Relaxed structures: TiB

In TiB, every B atom was replaced by Se or In. Each began in the structure of TiB, and the atoms and the lattice relaxed within its symmetry.

TiB (Pnma), relaxed in SG4 (VASP):
{"group": "Pnma", "cell": {"a": 6.062, "b": 3.034, "c": 4.527}, "sites": [["B", "4c", 0.0302, 0.25, 0.6003], ["Ti", "4c", 0.1774, 0.25, 0.122]]}

TiB (Pnma), relaxed in r2SCAN+D3(BJ) (our DFT code):
{"group": "Pnma", "cell": {"a": 6.071, "b": 3.033, "c": 4.53}, "sites": [["B", "4c", 0.0303, 0.25, 0.6001], ["Ti", "4c", 0.1774, 0.25, 0.1221]]}

TiSe (Pm-3m), relaxed in r2SCAN (our DFT code):
{"group": "Pm-3m", "cell": {"a": 3.198}, "sites": [["Se", "1a", 0, 0, 0], ["Ti", "1b", 0.5, 0.5, 0.5]]}

TiSe (started in Pm-3m), relaxed in SG4 (VASP):
{"group": "P4/mmm", "cell": {"a": 3.153, "c": 3.151}, "sites": [["Se", "1a", 0, 0, 0], ["Ti", "1d", 0.5, 0.5, 0.5]]}

TiSe (Pm-3m), relaxed in r2SCAN+D3(BJ) (our DFT code):
{"group": "Pm-3m", "cell": {"a": 3.174}, "sites": [["Se", "1a", 0, 0, 0], ["Ti", "1b", 0.5, 0.5, 0.5]]}

TiIn (Pnma), relaxed in r2SCAN (our DFT code):
{"group": "Pnma", "cell": {"a": 5.503, "b": 4.852, "c": 5.745}, "sites": [["In", "4c", 0.1081, 0.25, 0.6275], ["Ti", "4c", 0.1123, 0.25, 0.1241]]}

TiIn (Pnma), relaxed in PBEsol (our DFT code):
{"group": "Pnma", "cell": {"a": 5.462, "b": 4.802, "c": 5.704}, "sites": [["In", "4c", 0.1078, 0.25, 0.6273], ["Ti", "4c", 0.1115, 0.25, 0.1232]]}

TiIn (Pnma), relaxed in r2SCAN+D3(BJ) (our DFT code):
{"group": "Pnma", "cell": {"a": 5.463, "b": 4.821, "c": 5.711}, "sites": [["In", "4c", 0.1077, 0.25, 0.6274], ["Ti", "4c", 0.1125, 0.25, 0.1238]]}
